Relaxed structures from a DFT study of interstitial Si in ZnInGaO4 (R3m)

They can include metastable forms and reference structures, such as a clean host or a free molecule. Learned potentials proposed many of the starting structures, and made any amorphous part.

A periodic cell (Ga25In25O100SiZn25, charge +4), relaxed in r2SCAN:
176
Lattice="-8.2766 -4.7785 8.5883 0 9.557 8.5883 -8.2766 4.7785 -8.5883" pbc="T T T"
Ga -6.618 3.822 -6.066
Ga -9.929 3.858 -6.051
Ga -8.302 6.674 -6.052
O -8.275 4.78 -6.005
O -6.586 3.804 -4.121
O -9.917 3.876 -4.041
O -8.312 6.655 -4.041
In -6.611 1.898 -3.052
In -3.31 1.913 -3.064
In -11.64 4.698 -3.142
In -8.21 4.743 -3.08
In -4.948 4.779 -3.052
In -9.887 7.735 -3.142
In -13.273 1.888 -3.034
In -9.926 1.9 -3.038
In -6.606 7.65 -3.038
In -8.27 10.554 -3.034
O -11.604 2.873 -1.983
O -8.277 2.886 -1.982
O -4.963 2.867 -2.002
O -6.635 5.729 -1.982
O -8.288 8.616 -1.983
O -10.106 5.838 -1.657
Zn -4.959 2.865 -0.067
Zn -13.261 0.008 0.02
Zn -6.627 0.026 -0.006
Zn -3.316 0.035 -0.042
Zn -11.584 2.81 -0.021
Zn -8.297 2.836 -0.027
Zn -1.686 2.857 -0.043
Si -9.892 5.714 0.023
Zn -3.334 5.728 -0.006
Zn -6.602 5.771 -0.027
Zn -8.225 8.63 -0.021
Zn -6.637 11.482 0.021
Zn -13.439 5.558 0.185
Zn -11.533 8.864 0.184
O -8.513 4.917 0.368
O -11.317 4.938 0.456
O -9.932 7.335 0.458
O -9.936 1.921 0.557
O -3.34 1.931 0.599
O -13.264 1.959 0.559
O -6.62 1.964 0.555
O -5.01 4.753 0.556
O -6.631 7.647 0.558
O -8.328 10.51 0.56
O -11.599 2.935 2.417
O -8.29 2.952 2.419
O -13.219 5.677 2.362
O -6.7 5.706 2.419
O -11.524 8.613 2.362
O -8.34 8.58 2.418
Ga -8.282 -0.953 2.522
Ga -11.59 -0.947 2.524
Ga -4.991 -0.934 2.519
O -13.247 0.021 2.495
O -9.932 0.027 2.505
O -6.637 0.027 2.496
Ga -13.255 1.922 2.534
Ga -9.941 1.932 2.532
Ga -6.655 1.924 2.493
Ga -3.313 1.915 2.531
Ga -4.992 4.804 2.493
Ga -1.685 4.791 2.518
O -9.917 5.727 2.511
O -3.34 5.736 2.497
Ga -13.194 7.62 2.548
Ga -6.642 7.646 2.532
Ga -3.314 7.651 2.523
O -4.988 8.59 2.505
Ga -8.291 10.521 2.534
Ga -4.974 10.512 2.524
O -6.641 11.463 2.494
O -3.32 0.017 2.624
O -14.935 2.832 2.59
O -1.672 2.869 2.623
Ga -14.955 4.733 2.585
Ga -11.574 10.589 2.585
O -9.918 11.523 2.591
O -4.977 2.875 2.675
Ga -11.566 4.784 2.663
Ga -8.292 4.789 2.709
Ga -9.925 7.628 2.662
O -11.586 -0.95 4.462
O -8.298 -0.969 4.464
O -5.039 -0.958 4.484
O -13.214 1.931 4.48
O -6.726 1.881 4.461
O -9.938 1.955 4.469
O -14.875 4.806 4.496
O -11.584 4.804 4.545
O -1.688 4.846 4.484
O -4.99 4.887 4.461
O -13.184 7.614 4.459
O -9.951 7.633 4.545
O -6.661 7.631 4.469
O -3.309 7.673 4.464
O -11.597 10.483 4.497
O -8.278 10.481 4.48
O -4.969 10.512 4.462
O -3.303 1.91 4.584
O -8.288 4.787 4.587
In -5.074 2.931 5.244
In -8.292 -2.881 5.528
In -9.946 -0.004 5.529
In -6.679 -0.023 5.548
In -3.318 5.798 5.549
In -4.969 8.618 5.529
In -1.65 8.624 5.529
In -11.591 2.863 5.61
In -8.307 2.859 5.643
In -13.245 5.743 5.642
In -6.628 5.767 5.643
In -14.891 8.599 5.556
In -11.594 8.602 5.642
In -8.274 8.609 5.609
In -9.942 5.742 5.697
O -9.94 -1.916 6.595
O -6.642 -1.921 6.603
O -11.586 0.944 6.618
O -8.29 0.932 6.63
O -13.258 3.815 6.637
O -6.557 3.787 6.59
O -14.906 6.709 6.631
O -4.951 6.716 6.631
O -1.656 6.716 6.604
O -13.262 9.557 6.631
O -9.932 9.578 6.638
O -6.61 9.564 6.617
O -3.309 9.569 6.596
O -4.947 0.927 6.683
O -9.944 3.81 6.671
O -3.274 3.823 6.684
O -11.604 6.701 6.675
O -8.27 6.71 6.671
Zn -3.61 2.086 7.469
Zn -6.692 -2.001 8.552
Zn -8.356 0.935 8.594
Zn -13.229 3.832 8.608
Zn -9.925 3.812 8.648
Zn -6.59 3.807 8.568
Zn -8.263 6.691 8.648
Zn -4.987 6.773 8.595
Zn -1.613 6.8 8.553
Zn -9.932 9.544 8.608
Zn -11.596 6.696 8.652
O -4.838 2.795 9.037
O -8.233 2.841 9.134
O -11.595 2.851 9.149
O -13.268 5.736 9.149
O -9.927 5.732 9.147
O -6.576 5.712 9.134
O -11.6 8.625 9.149
O -8.266 8.618 9.149
O -8.337 -2.881 9.175
O -6.753 -0.113 9.198
O -9.976 -0.034 9.162
O -3.278 5.909 9.198
O -14.927 8.619 9.153
O -4.957 8.661 9.162
O -1.672 8.665 9.175
O -6.545 3.78 11.017
O -8.297 0.948 11.118
Ga -8.254 2.861 11.109
O -9.914 3.81 11.068
Ga -9.929 5.734 11.108
Ga -6.603 5.72 11.109
O -11.592 6.694 11.076
O -8.255 6.683 11.068
O -4.968 6.714 11.118
O -8.247 2.889 13.049
O -9.934 5.737 13.041
O -6.623 5.701 13.049
O -8.279 4.781 15.19
Zn -8.286 4.785 17.143

A periodic cell (Ga9In9O36SiZn9, charge +4), relaxed in r2SCAN:
64
Lattice="-4.966 -8.6013 0 4.966 -8.6013 0 -1.6553 -4.7785 8.5883" pbc="T T T"
Zn -0.036 -17.182 0.058
Zn 3.287 -11.419 0.052
Zn -1.655 -8.898 0.091
Zn 0.349 -5.531 0.087
Si 1.525 -14.248 0.197
O 0.152 -15.11 0.497
O 1.587 -12.626 0.493
O -1.694 -12.389 0.539
O -2.027 -6.491 0.54
O -3.364 -9.59 0.564
O 0.063 -9.556 0.59
O 3.281 -9.522 0.598
O 1.731 -6.725 0.597
O 0.02 -3.723 0.559
O -0.017 -17.118 2.416
O 1.61 -14.289 2.419
Ga -1.588 -12.446 2.437
O 0.044 -11.456 2.438
O 3.242 -11.467 2.408
O -1.656 -8.537 2.396
O -0.04 -5.746 2.373
O -1.625 -14.35 2.451
Ga -3.336 -9.469 2.488
Ga -0.081 -3.823 2.479
O -3.312 -11.456 2.613
Ga 0.014 -9.539 2.567
Ga 3.309 -9.538 2.566
Ga -1.685 -6.656 2.619
Ga 1.666 -6.685 2.572
Ga -0.016 -15.262 2.685
Ga 1.636 -12.395 2.681
O 1.665 -8.588 2.689
O -1.515 -12.48 4.405
O -1.536 -18.209 4.538
O -3.322 -15.169 4.501
O -0.087 -9.578 4.498
O -3.348 -9.459 4.469
O -1.692 -6.647 4.508
O -0.109 -3.827 4.454
O 0.029 -15.285 4.56
O 1.681 -12.424 4.556
In -3.263 -11.498 4.782
In 1.656 -8.58 5.469
In -1.639 -14.329 5.603
In 0.025 -11.453 5.599
In -1.67 -8.563 5.597
In -0.025 -5.709 5.606
In -0.01 -17.172 5.682
In 1.655 -14.316 5.667
In 3.297 -11.448 5.679
O -1.697 -16.23 6.628
O -0.025 -13.342 6.632
O 1.644 -10.453 6.624
O 0.01 -7.629 6.568
O -3.308 -13.283 6.666
O -1.673 -10.504 6.688
O -3.316 -7.654 6.683
O -1.636 -4.738 6.687
O -4.993 -10.476 7.044
Zn -3.213 -11.46 7.29
Zn 0.006 -7.621 8.493
Zn -3.3 -19.076 8.574
Zn -1.683 -16.232 8.581
Zn 0.017 -13.372 8.569

A periodic cell (Ga25In25O100SiZn25, charge +4), relaxed in r2SCAN:
176
Lattice="-8.2766 -4.7785 8.5883 0 9.557 8.5883 -8.2766 4.7785 -8.5883" pbc="T T T"
Ga -9.92 3.806 -6.053
Ga -6.615 3.829 -6.07
O -8.276 4.77 -6.091
Ga -8.28 6.686 -6.075
O -9.968 3.842 -4.129
O -6.627 3.825 -4.12
O -8.286 6.692 -4.138
In -9.945 1.922 -3.067
In -3.303 1.949 -3.057
In -8.285 4.796 -3.069
In -4.972 4.798 -3.077
In -9.927 7.637 -3.073
In -6.625 7.652 -3.082
In -8.262 10.509 -3.09
In -13.247 1.921 -2.996
In -6.635 1.957 -3.029
In -11.595 4.782 -2.993
O -4.978 2.846 -1.984
O -11.579 2.864 -1.975
O -8.289 2.87 -1.989
O -9.931 5.745 -1.994
O -6.626 5.737 -2.015
O -8.282 8.611 -2.017
Zn -6.631 5.736 -0.07
Zn -8.281 8.611 -0.065
Zn -9.871 11.435 -0.058
Zn -10.021 0.062 -0.034
Si -6.772 0.085 0.016
Zn -2.859 0.266 0.043
Zn -14.898 2.865 0.025
Zn -11.617 2.885 -0.004
Zn -8.369 2.913 -0.034
Zn -4.996 2.883 -0.027
Zn -13.241 5.735 0.026
Zn -9.926 5.733 -0.024
Zn -3.34 5.717 -0.044
Zn -11.541 8.532 -0.019
O -6.705 1.676 0.436
O -13.243 1.896 0.545
O -3.32 2.013 0.548
O -11.573 4.787 0.544
O -8.26 4.781 0.545
O -5.004 4.767 0.538
O -6.605 7.656 0.506
O -8.25 10.501 0.549
O -9.954 1.926 0.554
O -9.894 7.633 0.551
O -3.35 -0.027 2.331
O -9.903 -0.017 2.434
O -5.038 2.844 2.422
O -8.243 2.852 2.43
Ga -6.683 7.623 2.41
Ga -3.235 7.605 2.385
Ga -4.975 10.571 2.416
Ga -11.588 -0.95 2.518
O -13.235 -0.005 2.505
O -6.659 0.025 2.543
Ga -13.243 1.912 2.509
Ga -9.933 1.914 2.521
Ga -3.336 1.92 2.529
O -14.906 2.863 2.465
O -11.582 2.866 2.496
O -1.671 2.856 2.486
Ga -14.899 4.781 2.502
Ga -11.586 4.781 2.509
Ga -8.28 4.777 2.518
Ga -4.988 4.779 2.508
Ga -1.653 4.77 2.506
O -13.241 5.745 2.465
O -9.921 5.733 2.501
O -6.63 5.744 2.518
O -3.328 5.714 2.465
Ga -9.936 7.641 2.516
Ga -13.239 7.655 2.508
O -11.579 8.613 2.486
O -8.281 8.606 2.506
Ga -11.568 10.517 2.532
Ga -8.26 10.505 2.518
O -9.905 11.453 2.539
O -6.623 11.469 2.517
Ga -4.998 -0.933 2.595
O -4.963 8.594 2.583
Ga -8.289 -0.928 2.656
Ga -6.647 1.911 2.659
O -13.248 1.915 4.447
O -3.352 1.895 4.447
O -14.897 4.78 4.438
O -11.591 4.785 4.447
O -1.654 4.767 4.447
O -3.184 7.579 4.386
O -13.245 7.658 4.445
O -8.28 -0.951 4.544
O -11.57 -0.942 4.466
O -4.973 -0.947 4.491
O -9.908 1.901 4.455
O -6.625 1.917 4.548
O -8.282 4.757 4.467
O -4.967 4.801 4.477
O -6.709 7.627 4.458
O -9.94 7.653 4.466
O -11.62 10.539 4.458
O -8.212 10.475 4.524
O -4.986 10.575 4.467
In -4.925 8.557 4.779
In -11.594 2.873 5.497
In -13.248 5.74 5.504
In -9.951 5.734 5.513
In -6.652 5.714 5.533
In -3.271 5.699 5.525
In -14.884 8.607 5.51
In -11.606 8.606 5.519
In -1.595 8.594 5.517
In -8.275 -2.863 5.587
In -9.944 0.016 5.588
In -6.621 0.003 5.643
In -8.295 2.873 5.591
In -4.965 2.87 5.592
In -8.328 8.594 5.562
O -9.951 -1.928 6.619
O -6.623 -1.92 6.638
O -11.608 0.965 6.588
O -8.294 0.966 6.633
O -4.958 0.965 6.639
O -13.247 3.829 6.551
O -9.95 3.839 6.589
O -3.304 3.825 6.601
O -6.615 3.855 6.621
O -14.903 6.698 6.57
O -11.593 6.699 6.574
O -8.267 6.716 6.609
O -4.939 6.738 6.641
O -1.663 6.702 6.574
O -13.251 9.556 6.593
O -9.943 9.571 6.599
O -3.284 9.547 6.662
O -6.607 9.556 6.923
Zn -4.75 8.527 7.33
Zn -13.245 3.825 8.479
Zn -9.927 3.861 8.544
Zn -14.903 6.689 8.522
Zn -11.594 6.7 8.521
Zn -9.887 -1.839 8.58
Zn -8.286 0.964 8.598
Zn -6.651 3.759 8.584
Zn -4.976 6.247 8.629
Zn -8.303 6.714 8.566
Zn -16.453 9.554 8.561
Zn -13.235 9.555 8.563
O -8.123 8.801 9.022
O -8.3 -2.888 9.126
O -9.952 0.033 9.132
O -6.632 0.005 9.126
O -11.604 2.88 9.079
O -8.309 2.874 9.128
O -4.958 2.894 9.125
O -13.242 5.714 9.098
O -6.706 5.703 9.131
O -3.235 5.705 9.127
O -9.94 5.778 9.125
O -1.568 8.549 9.135
O -14.862 8.574 9.142
O -11.581 8.588 9.134
O -5.395 8.826 9.094
O -4.961 6.745 10.923
O -9.92 3.85 11.049
O -8.29 6.77 11.002
O -8.284 0.962 11.072
Ga -8.264 2.874 11.089
O -6.617 3.848 11.068
Ga -9.941 5.756 11.091
Ga -6.639 5.757 11.113
O -11.601 6.693 11.106
O -8.259 2.876 13.03
O -6.624 5.784 13.031
O -9.943 5.732 13.057
O -8.265 4.778 15.185

A periodic cell (Ga9In9O36SiZn9, charge +4), relaxed in r2SCAN:
64
Lattice="-4.966 -8.6013 0 4.966 -8.6013 0 -1.6553 -4.7785 8.5883" pbc="T T T"
Zn -0.007 -17.125 0.026
Zn 3.291 -11.479 0.031
Zn 1.596 -14.238 0.05
Zn -3.293 -11.463 0.071
Zn 1.853 -8.815 0.182
Zn -1.861 -8.676 0.224
Si -0.008 -5.61 0.214
O -0.006 -9.444 0.518
O -1.395 -6.521 0.467
O 1.408 -6.476 0.515
O -0.009 -3.997 0.504
O -0.063 -15.242 0.599
O -1.638 -12.381 0.613
O 1.613 -12.332 0.592
O -3.442 -9.594 0.657
O 3.461 -9.617 0.662
O 1.705 -14.331 2.391
O -1.687 -8.524 2.414
O 1.682 -8.539 2.417
O -0.025 -5.678 2.398
Ga 1.664 -12.391 2.542
O -3.353 -11.467 2.546
O 3.352 -11.475 2.518
Ga 0.009 -15.255 2.551
O -1.695 -14.302 2.602
Ga -1.653 -12.368 2.563
O 0.001 -11.386 2.606
Ga -3.348 -9.538 2.632
Ga -0.008 -9.483 2.569
Ga 3.359 -9.55 2.63
Ga 1.634 -6.648 2.617
O 0.012 -17.153 2.658
Ga -1.662 -6.646 2.69
Ga -0.01 -3.791 2.702
O -1.689 -18.146 4.537
O -3.408 -15.255 4.523
O 0.068 -15.209 4.499
O 1.689 -12.455 4.485
O -0.051 -9.46 4.523
O -4.969 -12.456 4.59
O -1.674 -12.331 4.574
O -3.225 -9.54 4.573
O -1.63 -6.659 4.558
In -1.663 -14.357 5.381
In 0.08 -11.414 5.411
In -0.003 -17.157 5.583
In 1.67 -14.308 5.63
In -3.385 -11.41 5.577
In 3.299 -11.439 5.637
In 1.645 -8.565 5.639
In -1.65 -8.545 5.681
In -0.016 -5.716 5.705
O -1.661 -16.16 6.59
O 1.601 -10.498 6.627
O -0.041 -13.289 6.723
O -4.974 -10.466 6.672
O -3.318 -7.613 6.666
O -0.005 -7.621 6.711
O -1.675 -4.741 6.673
O -3.249 -13.297 6.753
O -1.648 -10.531 7.049
Zn -1.624 -12.553 7.58
Zn -1.68 -16.192 8.546
Zn -3.326 -19.038 8.576

A periodic cell (Ga9In9O36SiZn9, charge +3, atomic moments summing to 0.7 μB), relaxed in r2SCAN:
64
Lattice="-4.966 -8.6013 0 4.966 -8.6013 0 -1.6553 -4.7785 8.5883" pbc="T T T"
Zn -3.237 -11.574 0.021
Zn 0.103 -5.792 0.022
Si -1.569 -8.682 0.072
Zn 1.742 -14.127 0.167
Zn 4.805 -8.813 0.169
O 0.145 -15.398 0.447
O -0.192 -9.479 0.432
O -1.59 -12.521 0.538
O -2.997 -9.47 0.47
O -1.596 -7.052 0.471
O 1.749 -6.742 0.537
O 1.698 -12.294 0.607
O 3.197 -9.695 0.608
O 0.024 -3.867 0.571
O 0.063 -17.317 2.332
O 1.765 -14.373 2.331
O -3.258 -11.487 2.432
O 0.018 -5.813 2.435
Ga 0.094 -15.371 2.494
O -1.555 -14.422 2.487
Ga -1.602 -12.497 2.504
O 0.012 -11.454 2.462
O -1.603 -8.662 2.473
O 1.623 -8.663 2.461
Ga 1.719 -6.744 2.503
Ga 0.058 -3.885 2.528
Ga 1.672 -12.43 2.552
Ga -3.25 -9.611 2.609
Ga 3.3 -9.609 2.553
Ga -1.603 -6.761 2.61
O 3.368 -11.528 2.719
Ga 0.022 -9.6 2.694
O 0.122 -15.389 4.414
O -1.591 -18.095 4.465
O -3.252 -15.317 4.48
O 1.609 -12.552 4.464
O -4.838 -12.526 4.522
O -1.629 -12.505 4.48
O -3.273 -9.581 4.503
O -1.639 -6.754 4.503
O 0.033 -9.605 4.577
In 3.297 -11.488 5.236
In -1.546 -14.427 5.45
In -3.202 -11.48 5.495
In 0.039 -5.864 5.495
In 0.05 -17.236 5.592
In 1.687 -14.403 5.593
In 0.037 -11.534 5.638
In -1.608 -8.657 5.647
In 1.707 -8.643 5.637
O -1.596 -16.25 6.617
O 0.008 -13.473 6.617
O 1.778 -10.612 6.552
O -3.27 -7.695 6.62
O -4.888 -10.587 6.67
O -1.632 -10.584 6.657
O 0.049 -7.671 6.656
O -1.575 -4.845 6.67
O -3.406 -13.354 6.966
Zn -5.197 -12.315 7.496
Zn -3.218 -19.193 8.518
Zn -3.237 -7.71 8.542
Zn -1.662 -16.267 8.576
Zn -0.015 -13.41 8.576

A periodic cell (Ga9In9O36SiZn9, charge +3, atomic moments summing to 0.7 μB), relaxed in r2SCAN:
64
Lattice="-4.966 -8.6013 0 4.966 -8.6013 0 -1.6553 -4.7785 8.5883" pbc="T T T"
Zn 0.012 -11.479 0.015
Zn -1.653 -14.126 0.148
Zn -4.713 -8.695 0.121
Si 1.544 -8.651 0.16
O 0.151 -9.465 0.442
O 1.624 -6.997 0.428
O -0.07 -15.344 0.467
O 1.637 -12.465 0.55
O 3.008 -9.444 0.457
O -1.739 -6.694 0.533
O -0.07 -3.79 0.535
O -1.679 -12.296 0.591
O -3.182 -9.652 0.595
O -1.727 -14.346 2.342
O 1.598 -8.613 2.333
O 0.025 -5.769 2.339
O -0.033 -17.262 2.354
O -1.623 -8.632 2.448
Ga -0.053 -15.321 2.502
Ga 1.619 -12.447 2.5
O -0.015 -11.43 2.477
O 3.271 -11.444 2.539
Ga -1.668 -6.709 2.482
Ga -0.021 -3.843 2.491
O 1.602 -14.37 2.572
Ga -1.68 -12.407 2.564
O -3.338 -11.503 2.587
Ga -3.284 -9.602 2.566
Ga -0.028 -9.564 2.644
Ga 3.27 -9.555 2.563
Ga 1.621 -6.703 2.611
O -1.593 -6.719 4.423
O -0.024 -3.919 4.438
O -1.724 -18.088 4.467
O -3.315 -15.33 4.489
O -0.105 -15.302 4.457
O -1.624 -12.506 4.505
O 1.572 -12.443 4.512
O -3.329 -9.534 4.475
O 0.028 -9.537 4.53
In 1.662 -14.434 5.32
In 3.338 -11.451 5.323
In -3.341 -11.487 5.521
In -0.084 -11.434 5.517
In -0.025 -17.21 5.584
In -1.69 -14.367 5.622
In -1.681 -8.607 5.589
In 1.639 -8.596 5.648
In -0.007 -5.763 5.572
O -5.03 -10.549 6.532
O -3.331 -13.389 6.607
O -1.694 -10.529 6.616
O -0.031 -7.651 6.618
O -3.344 -7.596 6.567
O -1.742 -4.801 6.65
O -1.669 -16.253 6.655
O 1.625 -10.605 6.695
O 0.015 -13.366 6.999
Zn 1.786 -12.403 7.493
Zn -0.042 -19.129 8.485
Zn 1.588 -16.263 8.516
Zn -3.307 -13.353 8.56
Zn -1.745 -10.511 8.584
Zn -0.062 -7.679 8.56

A periodic cell (Ga9In9O36SiZn9, charge +4), relaxed in r2SCAN:
64
Lattice="-4.966 -8.6013 0 4.966 -8.6013 0 -1.6553 -4.7785 8.5883" pbc="T T T"
Si 1.56 -14.421 0.047
Zn 0.003 -0.034 0.013
Zn 3.223 -11.281 0.193
Zn 0.164 -5.947 0.181
O 0.18 -15.217 0.408
O 1.61 -12.79 0.446
O -1.761 -12.477 0.545
O -0.056 -9.58 0.547
O -1.969 -6.602 0.464
O -0.146 -3.939 0.456
O -3.359 -9.641 0.555
O 3.283 -9.452 0.611
O 1.763 -6.813 0.616
O -0.001 -11.55 2.361
O 3.214 -11.515 2.363
O -0.056 -5.834 2.367
O -0.019 -17.191 2.498
O -1.622 -14.415 2.46
O 1.599 -14.393 2.474
Ga -1.693 -12.491 2.494
O -3.403 -11.551 2.517
Ga -3.364 -9.624 2.506
Ga -0.023 -9.623 2.5
O -1.704 -8.617 2.502
Ga -0.085 -3.898 2.518
Ga 1.594 -12.496 2.614
Ga 3.279 -9.563 2.577
O 1.619 -8.671 2.619
Ga 1.677 -6.771 2.585
Ga -1.721 -6.728 2.594
Ga -0.021 -15.327 2.679
O -1.642 -12.479 4.437
O -0.034 -9.689 4.445
O -1.63 -18.274 4.515
O -3.349 -15.303 4.495
O 1.617 -12.49 4.501
O -3.386 -9.62 4.513
O -1.718 -6.674 4.5
O -0.105 -3.867 4.474
O -0.004 -15.309 4.57
In -1.629 -8.625 5.322
In -3.33 -11.596 5.391
In -0.09 -17.207 5.517
In 1.611 -8.657 5.536
In -1.702 -14.373 5.603
In 1.622 -14.36 5.645
In -0.03 -11.53 5.574
In 3.234 -11.547 5.573
In -0.037 -5.782 5.618
O -1.708 -16.309 6.629
O -3.36 -13.377 6.61
O -0.053 -13.41 6.628
O 1.629 -10.56 6.609
O -0.087 -7.736 6.56
O -1.755 -10.588 6.669
O -3.378 -7.743 6.7
O -1.686 -4.802 6.65
O -4.877 -10.504 6.937
Zn -3.088 -9.477 7.52
Zn -0.091 -7.718 8.529
Zn -1.786 -16.29 8.583
Zn -3.385 -13.471 8.565
Zn -0.065 -13.437 8.563
Zn 1.643 -10.532 8.564

A periodic cell (Ga9In9O36SiZn9, charge +4), relaxed in HSE06:
64
Lattice="-4.966 -8.6013 0 4.966 -8.6013 0 -1.6553 -4.7785 8.5883" pbc="T T T"
Zn -3.235 -11.573 0.017
Si -1.578 -8.673 0.048
Zn 0.103 -5.792 0.017
Zn 1.732 -14.138 0.18
Zn 4.812 -8.812 0.182
O 0.155 -15.411 0.44
O -0.2 -9.47 0.407
O -1.588 -12.516 0.545
O -2.999 -9.455 0.464
O -1.609 -7.051 0.467
O 1.743 -6.746 0.547
O 1.683 -12.311 0.611
O 3.205 -9.683 0.611
O 0.024 -3.867 0.577
O 0.073 -17.317 2.341
O 1.767 -14.382 2.34
O -3.258 -11.486 2.446
Ga 0.1 -15.377 2.494
O -1.545 -14.426 2.486
Ga -1.598 -12.494 2.505
O 0.017 -11.451 2.482
O -1.596 -8.663 2.513
O 1.626 -8.666 2.481
Ga 1.721 -6.746 2.505
O 0.019 -5.811 2.451
Ga 0.054 -3.881 2.529
Ga 1.674 -12.433 2.552
Ga -3.238 -9.609 2.62
Ga 3.305 -9.612 2.552
Ga -1.597 -6.767 2.619
O 3.365 -11.528 2.706
Ga 0.023 -9.598 2.716
O 0.13 -15.395 4.412
O -1.586 -18.11 4.465
O -3.25 -15.306 4.487
O 1.622 -12.551 4.465
O -4.858 -12.513 4.534
O -1.638 -12.511 4.486
O -3.273 -9.585 4.514
O -1.638 -6.751 4.513
O 0.037 -9.606 4.592
In 3.287 -11.484 5.235
In -1.526 -14.438 5.418
In -3.206 -11.479 5.491
In 0.037 -5.861 5.489
In 0.054 -17.241 5.585
In 1.691 -14.405 5.585
In 0.037 -11.537 5.622
In -1.606 -8.656 5.649
In 1.709 -8.64 5.623
O 1.774 -10.608 6.545
O -1.591 -16.251 6.595
O 0.012 -13.474 6.596
O -1.628 -10.589 6.645
O -3.272 -7.696 6.618
O 0.056 -7.671 6.646
O -4.89 -10.594 6.673
O -1.571 -4.843 6.669
O -3.439 -13.332 6.954
Zn -5.204 -12.315 7.482
Zn -3.222 -19.196 8.519
Zn -1.666 -16.261 8.562
Zn -0.016 -13.407 8.564
Zn -3.253 -7.71 8.552

A periodic cell (Ga9In9O36SiZn9, charge +3, net moment 1 μB), relaxed in HSE06:
64
Lattice="-4.966 -8.6013 0 4.966 -8.6013 0 -1.6553 -4.7785 8.5883" pbc="T T T"
Zn -0.031 -17.168 0.04
Zn 3.285 -11.434 0.042
Zn 1.669 -8.591 0.008
Si 1.522 -14.244 0.064
Zn -1.642 -8.893 0.126
Zn 0.293 -5.566 0.121
O 0.176 -15.083 0.49
O 1.584 -12.657 0.494
O -2.043 -6.463 0.454
O -1.679 -12.388 0.558
O -3.375 -9.582 0.58
O 0.076 -9.593 0.614
O 3.299 -9.532 0.588
O 1.749 -6.709 0.615
O 0.012 -3.725 0.58
O -0.053 -5.769 2.347
O -0.033 -17.091 2.414
O 3.218 -11.466 2.413
O -1.635 -8.51 2.353
O -1.606 -14.351 2.463
O 1.648 -14.313 2.546
Ga -1.571 -12.45 2.457
O 0.06 -11.471 2.46
Ga -3.337 -9.43 2.473
Ga -0.103 -3.835 2.473
O -3.315 -11.444 2.59
Ga 0.028 -9.547 2.578
Ga 3.305 -9.534 2.55
O 1.668 -8.588 2.64
Ga 1.679 -6.688 2.578
Ga 0.006 -15.246 2.709
Ga 1.638 -12.424 2.705
Ga -1.681 -6.656 2.675
O -1.53 -12.474 4.415
O -3.322 -9.372 4.414
O -0.143 -3.875 4.414
O -1.553 -18.198 4.521
O -3.324 -15.192 4.502
O -0.076 -9.564 4.502
O 0.012 -15.266 4.585
O 1.659 -12.417 4.583
O -1.662 -6.664 4.561
In -3.306 -11.448 4.711
In 1.655 -8.579 5.494
In -0.01 -17.159 5.629
In -1.655 -14.314 5.619
In 3.287 -11.452 5.628
In 0.001 -11.449 5.617
In -1.661 -8.571 5.628
In -0.008 -5.712 5.63
In 1.654 -14.314 5.666
O -1.689 -16.241 6.617
O -0.024 -13.344 6.647
O 1.651 -10.455 6.613
O 0.02 -7.635 6.595
O -3.328 -7.654 6.676
O -1.637 -4.727 6.675
O -3.305 -13.406 6.753
O -1.611 -10.471 6.754
O -5.058 -10.438 6.97
Zn -3.223 -11.496 7.177
Zn 0.004 -7.623 8.534
Zn -3.296 -19.067 8.57
Zn -1.665 -16.251 8.573

A periodic cell (Ga9In9O36SiZn9, charge +2), relaxed in HSE06:
64
Lattice="-4.966 -8.6013 0 4.966 -8.6013 0 -1.6553 -4.7785 8.5883" pbc="T T T"
Zn -4.773 -8.54 0.126
Zn -1.623 -3.085 0.125
Zn 1.462 -8.503 0.158
O 3.311 -9.568 0.367
O 0.024 -15.216 0.52
O 1.591 -12.5 0.521
O -1.644 -12.444 0.513
O -1.664 -6.699 0.482
O -3.229 -9.614 0.59
O -0.072 -9.614 0.581
O 1.658 -6.619 0.58
O 0.08 -3.884 0.589
O -0.026 -17.223 2.385
Ga -0.084 -15.322 2.386
Ga 1.631 -12.353 2.386
O 3.307 -11.453 2.384
O 1.667 -8.621 2.412
Ga -1.569 -6.752 2.359
O -1.661 -14.346 2.531
Ga -1.652 -12.438 2.484
O -3.291 -11.492 2.549
O -0.004 -11.477 2.529
Ga -3.279 -9.589 2.524
Ga -0.018 -9.584 2.536
Ga 3.306 -9.566 2.51
Ga 1.659 -6.679 2.536
O -0.002 -5.771 2.548
Ga 0.033 -3.853 2.523
O 1.68 -14.359 2.615
O -1.636 -8.599 2.55
O 0.191 -15.219 4.332
O 1.677 -12.641 4.332
O -1.643 -18.177 4.437
Si 1.669 -14.354 4.401
O -5.013 -12.44 4.434
O -1.631 -12.449 4.444
O -3.33 -9.527 4.434
O -1.826 -6.603 4.373
O -3.306 -15.31 4.466
O 0.009 -9.57 4.467
In 0.024 -17.224 5.548
In -1.669 -14.308 5.542
In -3.31 -11.48 5.473
In -0.041 -11.488 5.543
In 3.332 -11.494 5.548
In -1.678 -8.62 5.535
In 1.657 -8.614 5.5
In -0.006 -5.723 5.536
O -1.615 -16.231 6.519
O -3.328 -13.373 6.546
O 1.653 -10.572 6.519
O -4.955 -10.529 6.522
O -1.68 -10.518 6.547
O -0.037 -7.635 6.536
In 1.632 -14.333 6.837
O -0.272 -13.234 6.769
O -3.308 -7.94 6.757
O -1.408 -4.649 6.758
Zn -4.949 -10.535 8.433
Zn -1.684 -16.251 8.501
Zn -3.306 -13.417 8.485
Zn -1.633 -10.518 8.486
Zn 1.634 -10.505 8.5
Zn 0.017 -7.668 8.531
